Relaxed structures: NaLiTi4O6

In NaLiTi4O6, every Ti atom was replaced by Si, Fe, Ni or Sn. Each began in the structure of NaLiTi4O6, and the atoms and the lattice relaxed within its symmetry.

NaLiTi4O6 (P-3m1), relaxed in PBE (VASP):
{"group": "P-3m1", "cell": {"a": 3.034, "c": 15.089}, "sites": [["Li", "1a", 0, 0, 0], ["Na", "1b", 0, 0, 0.5], ["O", "2c", 0, 0, 0.2401], ["O", "2d", "1/3", "2/3", 0.087], ["O", "2d", "1/3", "2/3", 0.6071], ["Ti", "2d", "1/3", "2/3", 0.317], ["Ti", "2d", "1/3", "2/3", 0.8368]]}

NaLiSn4O6 (P-3m1), held on the lattice of NaLiTi4O6, relaxed in PBE (VASP):
{"group": "P-3m1", "cell": {"a": 3.034, "c": 15.089}, "sites": [["Li", "1a", 0, 0, 0], ["Na", "1b", 0, 0, 0.5], ["O", "2c", 0, 0, 0.2747], ["O", "2d", "1/3", "2/3", 0.0573], ["O", "2d", "1/3", "2/3", 0.5762], ["Sn", "2d", "1/3", "2/3", 0.3428], ["Sn", "2d", "1/3", "2/3", 0.8575]]}
